Relaxed structures: InAl2As2Sb

In InAl2As2Sb, one As atom in 10 was replaced by Si or Ge. All runs used one cell of 30 atoms, in which the atoms and the lattice relaxed.

Si substituting for As in InAl2As2Sb (I-4m2), 1 in 10, relaxed in r2SCAN:
30
Lattice="4.2167 8.4411 0 8.4548 -4.2312 0 -6.3357 -2.1049 -9" pbc="T T T"
In -2.115 -2.121 -8.999
In 2.119 -2.102 -8.999
In 2.11 2.109 -8.978
As -4.232 -2.108 -7.426
As 0.002 -2.111 -7.42
As 4.237 -2.115 -7.426
As -0.02 2.099 -7.417
As 4.241 2.119 -7.417
Al 4.23 -4.227 -6.102
Al 0.004 -0.006 -6.079
Al 4.228 -0.001 -6.1
Al -0.007 4.219 -6.1
Al 4.217 4.225 -6.079
Sb -2.121 -0.002 -4.501
Sb 2.122 -0.013 -4.495
Sb 6.338 -0.006 -4.499
Sb 2.099 4.231 -4.495
Sb 6.342 4.221 -4.501
Al 2.115 -2.12 -2.873
Al 6.367 -2.119 -2.905
Al 2.11 2.109 -2.909
Al 6.309 2.107 -2.905
Al 2.106 6.338 -2.873
As 4.256 -2.128 -1.58
As 8.465 -2.116 -1.562
As 4.211 2.103 -1.562
As 8.42 2.115 -1.58
Si 4.219 6.33 -1.609
In 4.222 4.291 -0.055
In 4.215 8.369 -0.055

Si substituting for As in InAl2As2Sb (I-4m2), 1 in 10, relaxed in PBEsol:
30
Lattice="4.2057 8.4174 0 8.4324 -4.2192 0 -6.319 -2.0991 -8.9718" pbc="T T T"
In 2.105 2.103 -8.947
As -4.223 -2.103 -7.409
As 0.002 -2.105 -7.401
As 4.227 -2.108 -7.409
As -0.022 2.092 -7.399
As 4.232 2.115 -7.399
Al 4.218 -4.215 -6.086
Al 0.005 -0.007 -6.059
Al 4.217 0 -6.083
Al -0.007 4.206 -6.083
Al 4.205 4.214 -6.059
Sb -2.116 -0.004 -4.487
Sb 2.119 -0.015 -4.48
Sb 6.321 -0.006 -4.485
Sb 2.091 4.222 -4.48
Sb 6.326 4.211 -4.487
Al 2.11 -2.114 -2.86
Al 6.353 -2.114 -2.895
Al 2.105 2.103 -2.901
Al 6.289 2.102 -2.895
Al 2.1 6.321 -2.86
As 4.246 -2.124 -1.572
As 8.444 -2.111 -1.551
As 4.198 2.098 -1.551
As 8.396 2.111 -1.572
Si 4.208 6.312 -1.602
In 4.21 4.279 -0.055
In 4.205 8.345 -0.055
In 4.21 -0.018 0.001
In 8.432 0.005 0.001

Ge substituting for As in InAl2As2Sb (I-4m2), 1 in 10, relaxed in r2SCAN:
30
Lattice="4.2202 8.4456 0 8.4632 -4.2342 0 -6.3417 -2.1057 -9.007" pbc="T T T"
In -2.115 -2.124 -9.006
In 2.12 -2.101 -9.006
In 2.112 2.11 -8.983
As -4.232 -2.11 -7.43
As 0.002 -2.113 -7.425
As 4.236 -2.115 -7.43
As -0.016 2.098 -7.419
As 4.241 2.123 -7.419
Al 4.234 -4.23 -6.108
Al 0.006 -0.009 -6.081
Al 4.233 0.001 -6.104
Al -0.008 4.22 -6.104
Al 4.219 4.23 -6.081
Sb -2.124 0.002 -4.508
Sb 2.127 -0.011 -4.499
Sb 6.344 -0.007 -4.503
Sb 2.097 4.232 -4.499
Sb 6.349 4.218 -4.508
Al 2.14 -2.123 -2.887
Al 6.377 -2.12 -2.908
Al 2.112 2.11 -2.911
Al 6.311 2.106 -2.908
Al 2.085 6.344 -2.887
As 4.269 -2.131 -1.58
As 8.475 -2.113 -1.564
As 4.213 2.099 -1.564
As 8.419 2.117 -1.58
Ge 4.222 6.333 -1.627
In 4.226 4.276 -0.042
In 4.219 8.39 -0.042

Ge substituting for As in InAl2As2Sb (I-4m2), 1 in 10, relaxed in PBEsol:
30
Lattice="4.2091 8.4223 0 8.4417 -4.223 0 -6.3254 -2.0997 -8.9796" pbc="T T T"
In 2.107 2.104 -8.953
As -4.222 -2.105 -7.413
As 0.002 -2.107 -7.407
As 4.226 -2.108 -7.413
As -0.019 2.09 -7.401
As 4.233 2.119 -7.401
Al 4.223 -4.218 -6.093
Al 0.007 -0.011 -6.061
Al 4.223 0.002 -6.088
Al -0.009 4.207 -6.088
Al 4.207 4.219 -6.061
Sb -2.12 0.002 -4.495
Sb 2.124 -0.013 -4.485
Sb 6.328 -0.007 -4.489
Sb 2.09 4.222 -4.485
Sb 6.334 4.207 -4.495
Al 2.138 -2.119 -2.876
Al 6.365 -2.115 -2.898
Al 2.107 2.104 -2.902
Al 6.29 2.101 -2.898
Al 2.076 6.328 -2.876
As 4.261 -2.128 -1.571
As 8.455 -2.108 -1.552
As 4.2 2.094 -1.552
As 8.394 2.114 -1.571
Ge 4.211 6.316 -1.622
In 4.216 -0.021 0.001
In 8.44 0.007 0.001
In 4.215 4.264 -0.041
In 4.208 8.367 -0.041
